Relaxed structures: CsAcTeSe

In CsAcTeSe, every Ac atom was replaced by Y, La or Lu. Each began in the structure of CsAcTeSe, and the atoms and the lattice relaxed within its symmetry.

CsAcTeSe (R3m), relaxed in r2SCAN+D3(BJ)-ATM:
{"group": "R3m", "cell": {"a": 4.712, "c": 26.291}, "sites": [["Ac", "3a", 0, 0, 0.1737], ["Cs", "3a", 0, 0, 0.9967], ["Se", "3a", 0, 0, 0.5675], ["Te", "3a", 0, 0, 0.7669]]}

CsYTeSe (R3m), relaxed in r2SCAN:
{"group": "R3m", "cell": {"a": 4.374, "c": 26.128}, "sites": [["Cs", "3a", 0, 0, 0.9962], ["Se", "3a", 0, 0, 0.5634], ["Te", "3a", 0, 0, 0.7717], ["Y", "3a", 0, 0, 0.1734]]}

CsYTeSe (R3m), relaxed in PBEsol:
{"group": "R3m", "cell": {"a": 4.307, "c": 25.7}, "sites": [["Cs", "3a", 0, 0, 0.0038], ["Se", "3a", 0, 0, 0.4359], ["Te", "3a", 0, 0, 0.2292], ["Y", "3a", 0, 0, 0.8264]]}

CsLaTeSe (R3m), relaxed in r2SCAN:
{"group": "R3m", "cell": {"a": 4.601, "c": 26.256}, "sites": [["Cs", "3a", 0, 0, 0.0035], ["La", "3a", 0, 0, 0.8263], ["Se", "3a", 0, 0, 0.4348], ["Te", "3a", 0, 0, 0.2307]]}

CsLaTeSe (R3m), relaxed in PBEsol:
{"group": "R3m", "cell": {"a": 4.533, "c": 25.768}, "sites": [["Cs", "3a", 0, 0, 0.9966], ["La", "3a", 0, 0, 0.1739], ["Se", "3a", 0, 0, 0.5655], ["Te", "3a", 0, 0, 0.7687]]}

CsLuTeSe (R3m), relaxed in r2SCAN:
{"group": "R3m", "cell": {"a": 4.296, "c": 26.028}, "sites": [["Cs", "3a", 0, 0, 0.0037], ["Lu", "3a", 0, 0, 0.8267], ["Se", "3a", 0, 0, 0.4377], ["Te", "3a", 0, 0, 0.2272]]}

CsLuTeSe (R3m), relaxed in PBEsol:
{"group": "R3m", "cell": {"a": 4.237, "c": 25.607}, "sites": [["Cs", "3a", 0, 0, 0.9963], ["Lu", "3a", 0, 0, 0.1735], ["Se", "3a", 0, 0, 0.5631], ["Te", "3a", 0, 0, 0.7719]]}

CsLuTeSe (R3m), relaxed in r2SCAN+D3(BJ)-ATM:
{"group": "R3m", "cell": {"a": 4.271, "c": 25.923}, "sites": [["Cs", "3a", 0, 0, 0.9963], ["Lu", "3a", 0, 0, 0.1733], ["Se", "3a", 0, 0, 0.5626], ["Te", "3a", 0, 0, 0.7725]]}

CsYTeSe (R3m), held on the lattice of CsAcTeSe, relaxed in r2SCAN:
{"group": "R3m", "cell": {"a": 4.737, "c": 26.429}, "sites": [["Cs", "3a", 0, 0, 0.0044], ["Se", "3a", 0, 0, 0.4406], ["Te", "3a", 0, 0, 0.2235], ["Y", "3a", 0, 0, 0.8268]]}

CsYTeSe (R3m), held on the lattice of CsAcTeSe, relaxed in PBEsol:
{"group": "R3m", "cell": {"a": 4.668, "c": 25.938}, "sites": [["Cs", "3a", 0, 0, 0.9959], ["Se", "3a", 0, 0, 0.5595], ["Te", "3a", 0, 0, 0.7758], ["Y", "3a", 0, 0, 0.1735]]}
